Relaxed structures: Mg4La2RhAg

In Mg4La2RhAg, one La atom in 8 (13-fold site) was replaced by K, Ca or Y. All runs used one cell of 32 atoms, in which the atoms and the lattice relaxed.

Mg4La2RhAg (Amm2), relaxed in r2SCAN:
{"group": "Amm2", "cell": {"a": 8.238, "b": 4.51, "c": 10.454}, "sites": [["Ag", "2b", 0.5, 0, 0.165], ["La", "2a", 0, 0, 0.9863], ["La", "2b", 0.5, 0, 0.8782], ["Mg", "4c", 0.1881, 0, 0.2813], ["Mg", "4c", 0.2935, 0, 0.5932], ["Rh", "2a", 0, 0, 0.7374]]}

Mg4La2RhAg (Amm2), relaxed in PBEsol:
{"group": "Amm2", "cell": {"a": 8.18, "b": 4.433, "c": 10.335}, "sites": [["Ag", "2b", 0.5, 0, 0.1645], ["La", "2a", 0, 0, 0.9908], ["La", "2b", 0.5, 0, 0.8768], ["Mg", "4c", 0.1887, 0, 0.2843], ["Mg", "4c", 0.2939, 0, 0.5911], ["Rh", "2a", 0, 0, 0.7331]]}

Mg4La2RhAg (Amm2), relaxed in HSE06:
{"group": "Amm2", "cell": {"a": 8.293, "b": 4.483, "c": 10.478}, "sites": [["Ag", "2b", 0.5, 0, 0.1645], ["La", "2a", 0, 0, 0.9865], ["La", "2b", 0.5, 0, 0.8775], ["Mg", "4c", 0.1871, 0, 0.2822], ["Mg", "4c", 0.2913, 0, 0.5927], ["Rh", "2a", 0, 0, 0.7377]]}

K substituting for La (13-fold site) in Mg4La2RhAg (Amm2), 1 in 8, relaxed in r2SCAN:
{"group": "Cmm2", "cell": {"a": 9.011, "b": 16.527, "c": 10.517}, "sites": [["Ag", "2a", 0, 0, 0.8356], ["Ag", "2b", 0, 0.5, 0.8329], ["Ag", "4d", 0.2478, 0, 0.339], ["K", "2b", 0, 0.5, 0.1188], ["La", "2a", 0, 0, 0.1216], ["La", "4c", 0.25, 0.25, 0.512], ["La", "4d", 0.2487, 0.5, 0.6229], ["La", "4e", 0, 0.2474, 0.0172], ["Mg", "4e", 0, 0.1025, 0.4074], ["Mg", "4e", 0, 0.156, 0.7167], ["Mg", "4e", 0, 0.3429, 0.7195], ["Mg", "4e", 0, 0.3973, 0.4048], ["Mg", "8f", 0.2475, 0.1046, 0.9038], ["Mg", "8f", 0.2499, 0.1564, 0.2202], ["Rh", "4c", 0.25, 0.25, 0.7603], ["Rh", "4e", 0, 0.2488, 0.2659]]}

K substituting for La (13-fold site) in Mg4La2RhAg (Amm2), 1 in 8, relaxed in PBEsol:
{"group": "Cmm2", "cell": {"a": 8.826, "b": 16.462, "c": 10.393}, "sites": [["Ag", "2a", 0, 0, 0.8359], ["Ag", "2b", 0, 0.5, 0.8324], ["Ag", "4d", 0.2476, 0, 0.3388], ["K", "2b", 0, 0.5, 0.1199], ["La", "2a", 0, 0, 0.1234], ["La", "4c", 0.25, 0.25, 0.5065], ["La", "4d", 0.2492, 0.5, 0.6238], ["La", "4e", 0, 0.2471, 0.0106], ["Mg", "4e", 0, 0.1025, 0.4096], ["Mg", "4e", 0, 0.1558, 0.7138], ["Mg", "4e", 0, 0.3432, 0.7161], ["Mg", "4e", 0, 0.3976, 0.4073], ["Mg", "8f", 0.2483, 0.1039, 0.9065], ["Mg", "8f", 0.2496, 0.3439, 0.2166], ["Rh", "4c", 0.25, 0.25, 0.7674], ["Rh", "4e", 0, 0.2487, 0.2722]]}

K substituting for La (13-fold site) in Mg4La2RhAg (Amm2), 1 in 8, relaxed in HSE06:
{"group": "Cmm2", "cell": {"a": 8.971, "b": 16.632, "c": 10.542}, "sites": [["Ag", "2a", 0, 0, 0.8357], ["Ag", "2b", 0, 0.5, 0.834], ["Ag", "4d", 0.2481, 0, 0.3393], ["K", "2b", 0, 0.5, 0.1195], ["La", "2a", 0, 0, 0.1221], ["La", "4c", 0.25, 0.25, 0.5116], ["La", "4d", 0.2485, 0.5, 0.6237], ["La", "4e", 0, 0.2472, 0.0172], ["Mg", "4e", 0, 0.1033, 0.4079], ["Mg", "4e", 0, 0.1565, 0.7154], ["Mg", "4e", 0, 0.3424, 0.7188], ["Mg", "4e", 0, 0.396, 0.4058], ["Mg", "8f", 0.2467, 0.1058, 0.9042], ["Mg", "8f", 0.2499, 0.3431, 0.2193], ["Rh", "4c", 0.25, 0.25, 0.76], ["Rh", "4e", 0, 0.2485, 0.2661]]}

Ca substituting for La (13-fold site) in Mg4La2RhAg (Amm2), 1 in 8, relaxed in r2SCAN:
{"group": "Cmm2", "cell": {"a": 8.941, "b": 16.538, "c": 10.447}, "sites": [["Ag", "2a", 0, 0, 0.8354], ["Ag", "2b", 0, 0.5, 0.8405], ["Ag", "4d", 0.2461, 0.5, 0.3329], ["Ca", "2b", 0, 0.5, 0.1216], ["La", "2a", 0, 0, 0.1223], ["La", "4c", 0.25, 0.25, 0.5113], ["La", "4d", 0.2486, 0.5, 0.6216], ["La", "4e", 0, 0.2493, 0.0136], ["Mg", "4e", 0, 0.1018, 0.4075], ["Mg", "4e", 0, 0.1556, 0.7185], ["Mg", "4e", 0, 0.344, 0.7188], ["Mg", "4e", 0, 0.3967, 0.4036], ["Mg", "8f", 0.2481, 0.3442, 0.218], ["Mg", "8f", 0.2492, 0.397, 0.9077], ["Rh", "4c", 0.25, 0.25, 0.7633], ["Rh", "4e", 0, 0.2475, 0.2659]]}

Ca substituting for La (13-fold site) in Mg4La2RhAg (Amm2), 1 in 8, relaxed in PBEsol:
{"group": "Cmm2", "cell": {"a": 8.755, "b": 16.488, "c": 10.333}, "sites": [["Ag", "2a", 0, 0, 0.8355], ["Ag", "2b", 0, 0.5, 0.8398], ["Ag", "4d", 0.2463, 0.5, 0.333], ["Ca", "2b", 0, 0.5, 0.1223], ["La", "2a", 0, 0, 0.1235], ["La", "4c", 0.25, 0.25, 0.5056], ["La", "4d", 0.2488, 0.5, 0.6226], ["La", "4e", 0, 0.2491, 0.0076], ["Mg", "4e", 0, 0.1016, 0.4095], ["Mg", "4e", 0, 0.1554, 0.7151], ["Mg", "4e", 0, 0.3441, 0.7156], ["Mg", "4e", 0, 0.3969, 0.4062], ["Mg", "8f", 0.2482, 0.3444, 0.2149], ["Mg", "8f", 0.2495, 0.3972, 0.9096], ["Rh", "4c", 0.25, 0.25, 0.7709], ["Rh", "4e", 0, 0.2478, 0.2727]]}

Ca substituting for La (13-fold site) in Mg4La2RhAg (Amm2), 1 in 8, relaxed in HSE06:
{"group": "Cmm2", "cell": {"a": 8.899, "b": 16.646, "c": 10.472}, "sites": [["Ag", "2a", 0, 0, 0.8356], ["Ag", "2b", 0, 0.5, 0.8411], ["Ag", "4d", 0.2457, 0.5, 0.3336], ["Ca", "2b", 0, 0.5, 0.122], ["La", "2a", 0, 0, 0.123], ["La", "4c", 0.25, 0.25, 0.5106], ["La", "4d", 0.2478, 0.5, 0.6224], ["La", "4e", 0, 0.2493, 0.0136], ["Mg", "4e", 0, 0.1025, 0.4081], ["Mg", "4e", 0, 0.1561, 0.7172], ["Mg", "4e", 0, 0.3433, 0.7181], ["Mg", "4e", 0, 0.3955, 0.4046], ["Mg", "8f", 0.2483, 0.3436, 0.2174], ["Mg", "8f", 0.25, 0.1044, 0.9076], ["Rh", "4c", 0.25, 0.25, 0.7628], ["Rh", "4e", 0, 0.2474, 0.2664]]}

Y substituting for La (13-fold site) in Mg4La2RhAg (Amm2), 1 in 8, relaxed in r2SCAN:
{"group": "Cmm2", "cell": {"a": 8.954, "b": 16.483, "c": 10.401}, "sites": [["Ag", "2a", 0, 0, 0.8358], ["Ag", "2b", 0, 0.5, 0.8417], ["Ag", "4d", 0.2446, 0.5, 0.3308], ["La", "2a", 0, 0, 0.1228], ["La", "4c", 0.25, 0.25, 0.512], ["La", "4d", 0.2496, 0.5, 0.6214], ["La", "4e", 0, 0.2509, 0.012], ["Mg", "4e", 0, 0.1021, 0.4073], ["Mg", "4e", 0, 0.1556, 0.7196], ["Mg", "4e", 0, 0.3445, 0.7182], ["Mg", "4e", 0, 0.3966, 0.4034], ["Mg", "8f", 0.2474, 0.3446, 0.2168], ["Mg", "8f", 0.2477, 0.3978, 0.91], ["Rh", "4c", 0.25, 0.25, 0.7646], ["Rh", "4e", 0, 0.2477, 0.2639], ["Y", "2b", 0, 0.5, 0.1227]]}

Y substituting for La (13-fold site) in Mg4La2RhAg (Amm2), 1 in 8, relaxed in PBEsol:
{"group": "Cmm2", "cell": {"a": 8.777, "b": 16.417, "c": 10.294}, "sites": [["Ag", "2a", 0, 0, 0.8358], ["Ag", "2b", 0, 0.5, 0.8415], ["Ag", "4d", 0.2448, 0.5, 0.3311], ["La", "2a", 0, 0, 0.1238], ["La", "4c", 0.25, 0.25, 0.5069], ["La", "4d", 0.2495, 0.5, 0.6225], ["La", "4e", 0, 0.2507, 0.0071], ["Mg", "4e", 0, 0.1019, 0.4092], ["Mg", "4e", 0, 0.1553, 0.7163], ["Mg", "4e", 0, 0.3447, 0.7152], ["Mg", "4e", 0, 0.3966, 0.4059], ["Mg", "8f", 0.2475, 0.3449, 0.2141], ["Mg", "8f", 0.2482, 0.3979, 0.9116], ["Rh", "4c", 0.25, 0.25, 0.7709], ["Rh", "4e", 0, 0.248, 0.2695], ["Y", "2b", 0, 0.5, 0.1237]]}

Y substituting for La (13-fold site) in Mg4La2RhAg (Amm2), 1 in 8, relaxed in HSE06:
{"group": "Cmm2", "cell": {"a": 8.906, "b": 16.586, "c": 10.424}, "sites": [["Ag", "2a", 0, 0, 0.836], ["Ag", "2b", 0, 0.5, 0.8421], ["Ag", "4d", 0.2439, 0.5, 0.3311], ["La", "2a", 0, 0, 0.1235], ["La", "4c", 0.25, 0.25, 0.5113], ["La", "4d", 0.2495, 0.5, 0.622], ["La", "4e", 0, 0.251, 0.0117], ["Mg", "4e", 0, 0.103, 0.4079], ["Mg", "4e", 0, 0.1561, 0.7185], ["Mg", "4e", 0, 0.3439, 0.7174], ["Mg", "4e", 0, 0.3954, 0.4042], ["Mg", "8f", 0.2477, 0.344, 0.2162], ["Mg", "8f", 0.2482, 0.3967, 0.9101], ["Rh", "4c", 0.25, 0.25, 0.7648], ["Rh", "4e", 0, 0.2477, 0.2644], ["Y", "2b", 0, 0.5, 0.123]]}
